Relaxed structures: Na2Bi2S3Se

A uniaxial stress strained Na2Bi2S3Se along [001]. Positive strain is tensile. Indices refer to the conventional cell of the ordered crystal (Imm2). On the tetragonal axes of the simpler crystal in which S and Se aren't told apart, [001] is of the type <001>. The atoms and the rest of the lattice relaxed, so that the only stress is the imposed one.

Na2Bi2S3Se (Imm2), -1.6% uniaxial strain along [001], relaxed in PBE (VASP):
{"group": "Imm2", "cell": {"a": 5.736, "b": 5.803, "c": 11.756}, "sites": [["Bi", "2a", 0, 0, 0.5015], ["Bi", "2b", 0, 0.5, 0.7553], ["Na", "2a", 0, 0, 0.9999], ["Na", "2b", 0, 0.5, 0.2437], ["S", "2a", 0, 0, 0.2607], ["S", "2a", 0, 0, 0.7411], ["S", "2b", 0, 0.5, 0.9923], ["Se", "2b", 0, 0.5, 0.5055]]}

Na2Bi2S3Se (Imm2), -0.8% uniaxial strain along [001], relaxed in PBE (VASP):
{"group": "Imm2", "cell": {"a": 5.731, "b": 5.799, "c": 11.852}, "sites": [["Bi", "2a", 0, 0, 0.5013], ["Bi", "2b", 0, 0.5, 0.7554], ["Na", "2a", 0, 0, 0.9992], ["Na", "2b", 0, 0.5, 0.2437], ["S", "2a", 0, 0, 0.2622], ["S", "2a", 0, 0, 0.7399], ["S", "2b", 0, 0.5, 0.9912], ["Se", "2b", 0, 0.5, 0.5071]]}

Na2Bi2S3Se (Imm2), +0.8% uniaxial strain along [001], relaxed in PBE (VASP):
{"group": "Imm2", "cell": {"a": 5.72, "b": 5.791, "c": 12.043}, "sites": [["Bi", "2a", 0, 0, 0.5011], ["Bi", "2b", 0, 0.5, 0.7558], ["Na", "2a", 0, 0, 0.9955], ["Na", "2b", 0, 0.5, 0.2436], ["S", "2a", 0, 0, 0.266], ["S", "2a", 0, 0, 0.7381], ["S", "2b", 0, 0.5, 0.9891], ["Se", "2b", 0, 0.5, 0.5108]]}

Na2Bi2S3Se (Imm2), +1.6% uniaxial strain along [001], relaxed in PBE (VASP):
{"group": "Imm2", "cell": {"a": 5.714, "b": 5.787, "c": 12.139}, "sites": [["Bi", "2a", 0, 0, 0.501], ["Bi", "2b", 0, 0.5, 0.7561], ["Na", "2a", 0, 0, 0.9917], ["Na", "2b", 0, 0.5, 0.2432], ["S", "2a", 0, 0, 0.2687], ["S", "2a", 0, 0, 0.7378], ["S", "2b", 0, 0.5, 0.9884], ["Se", "2b", 0, 0.5, 0.5131]]}

Na2Bi2S3Se (Imm2), +1.6% uniaxial strain along [001], other dimensions held, relaxed in PBE (VASP):
{"group": "Imm2", "cell": {"a": 5.725, "b": 5.795, "c": 12.139}, "sites": [["Bi", "2a", 0, 0, 0.501], ["Bi", "2b", 0, 0.5, 0.7561], ["Na", "2a", 0, 0, 0.9921], ["Na", "2b", 0, 0.5, 0.2433], ["S", "2a", 0, 0, 0.2685], ["S", "2a", 0, 0, 0.7377], ["S", "2b", 0, 0.5, 0.9883], ["Se", "2b", 0, 0.5, 0.513]]}
